Relaxed structures: In2Ga5P7

The amount of Zn in In2Ga5P7 was varied, by putting it in place of one Ga atom (site 4 of 5) in cells of 42 and 14 atoms. In each cell the atoms and the lattice relaxed.

Zn substituting for Ga (site 4 of 5) in In2Ga5P7 (R3m), 6.67% Zn, relaxed in PBE (VASP):
42
Lattice="0.0007 6.872 -0.0001 5.9524 3.4366 -0.0003 -1.9834 -1.1451 -22.9105" pbc="T T T"
P 0 0 -22.209
P 1.986 3.436 -22.209
P 3.969 6.874 -22.209
Ga 0 0 -19.818
Ga 1.988 3.436 -19.818
Ga 3.971 6.876 -19.819
P 1.982 1.144 -19.053
P 0.006 4.58 -19.053
P 3.97 4.587 -19.053
In 2.002 1.156 -16.477
In -0.016 4.592 -16.477
In 3.97 4.563 -16.477
P 0.001 2.291 -15.451
P 1.985 5.727 -15.452
P 3.969 2.292 -15.44
Zn 3.97 2.292 -13.055
Ga 0.002 2.292 -13.041
Ga 1.986 5.728 -13.041
P 0.002 0.001 -12.342
P 1.984 3.437 -12.342
P 3.97 6.872 -12.342
In 0.013 0.007 -9.807
In 1.971 3.444 -9.807
In 3.969 6.858 -9.807
P 1.994 1.151 -8.743
P -0.01 4.587 -8.743
P 3.968 4.57 -8.744
Ga 1.986 1.147 -6.375
Ga -0.002 4.583 -6.375
Ga 3.968 4.579 -6.375
P 0 2.29 -5.606
P 3.968 2.291 -5.599
P 1.984 5.727 -5.606
Ga -0.001 2.29 -3.217
Ga 3.967 2.29 -3.213
Ga 1.984 5.726 -3.217
P -0.001 0 -2.451
P 1.983 3.436 -2.449
P 3.968 6.871 -2.45
Ga 0.001 0 -0.063
Ga 1.984 3.437 -0.06
Ga 3.969 6.872 -0.061

Zn substituting for Ga (site 4 of 5) in In2Ga5P7 (R3m), 20% Zn, relaxed in PBE (VASP):
14
Lattice="1.978 3.4259 0 -1.978 3.4259 0 0 -2.284 23.0129" pbc="T T T"
P 0 4.568 0.697
Ga 0 4.568 3.09
P 0 2.284 3.858
In 0 2.284 6.44
P 0 0 7.51
Zn 0 0 9.903
P 0 4.568 10.643
In 0 4.568 13.157
P 0 2.284 14.253
Ga 0 2.284 16.617
P 0 0 17.396
Ga 0 0 19.782
P 0 4.568 20.554
Ga 0 4.568 22.943
